Relaxed structures: PdPtSe4O10

A uniaxial stress strained PdPtSe4O10 along [001]. Positive strain is tensile. Indices refer to the conventional cell of the ordered crystal (P-1). The atoms and the rest of the lattice relaxed, so that the only stress is the imposed one.

PdPtSe4O10 (P-1), +0.8% uniaxial strain along [001], relaxed in rVV10:
{"group": "P-1", "cell": {"a": 5.737, "b": 6.723, "c": 7.13, "alpha": 104.89, "beta": 91.22, "gamma": 114.98}, "sites": [["O", "2i", 0.0904, 0.7338, 0.3728], ["O", "2i", 0.1025, 0.7388, 0.9835], ["O", "2i", 0.3585, 0.2631, 0.5055], ["O", "2i", 0.3636, 0.2633, 0.1145], ["O", "2i", 0.4534, 0.9997, 0.7453], ["Pd", "1b", 0, 0, 0.5], ["Pt", "1a", 0, 0, 0], ["Se", "2i", 0.2658, 0.7156, 0.1817], ["Se", "2i", 0.4488, 0.7151, 0.6803]]}

PdPtSe4O10 (P-1), +1.6% uniaxial strain along [001], relaxed in rVV10:
{"group": "P-1", "cell": {"a": 5.713, "b": 6.725, "c": 7.187, "alpha": 105.14, "beta": 91.26, "gamma": 114.86}, "sites": [["O", "2i", 0.0901, 0.7337, 0.3705], ["O", "2i", 0.1029, 0.7388, 0.9842], ["O", "2i", 0.3586, 0.2632, 0.5046], ["O", "2i", 0.3641, 0.2634, 0.1166], ["O", "2i", 0.4517, 0.9997, 0.745], ["Pd", "1b", 0, 0, 0.5], ["Pt", "1a", 0, 0, 0], ["Se", "2i", 0.2665, 0.7155, 0.181], ["Se", "2i", 0.448, 0.715, 0.6795]]}

PdPtSe4O10 (P-1), +2.4% uniaxial strain along [001], relaxed in rVV10:
{"group": "P-1", "cell": {"a": 5.69, "b": 6.726, "c": 7.243, "alpha": 105.38, "beta": 91.3, "gamma": 114.75}, "sites": [["O", "2i", 0.0898, 0.7336, 0.3684], ["O", "2i", 0.1033, 0.7389, 0.985], ["O", "2i", 0.3586, 0.2632, 0.5038], ["O", "2i", 0.3645, 0.2635, 0.1185], ["O", "2i", 0.4501, 0.9997, 0.7447], ["Pd", "1b", 0, 0, 0.5], ["Pt", "1a", 0, 0, 0], ["Se", "2i", 0.267, 0.7156, 0.1805], ["Se", "2i", 0.4473, 0.715, 0.6787]]}

PdPtSe4O10 (P-1), +2.4% uniaxial strain along [001], other dimensions held, relaxed in rVV10:
{"group": "P-1", "cell": {"a": 5.762, "b": 6.731, "c": 7.243, "alpha": 104.96, "beta": 91.21, "gamma": 115.05}, "sites": [["O", "2i", 0.0889, 0.7344, 0.3706], ["O", "2i", 0.1027, 0.74, 0.9865], ["O", "2i", 0.3569, 0.2619, 0.5026], ["O", "2i", 0.3618, 0.2625, 0.1168], ["O", "2i", 0.4549, 0, 0.7452], ["Pd", "1b", 0, 0, 0.5], ["Pt", "1a", 0, 0, 0], ["Se", "2i", 0.263, 0.7161, 0.1822], ["Se", "2i", 0.4524, 0.716, 0.6808]]}
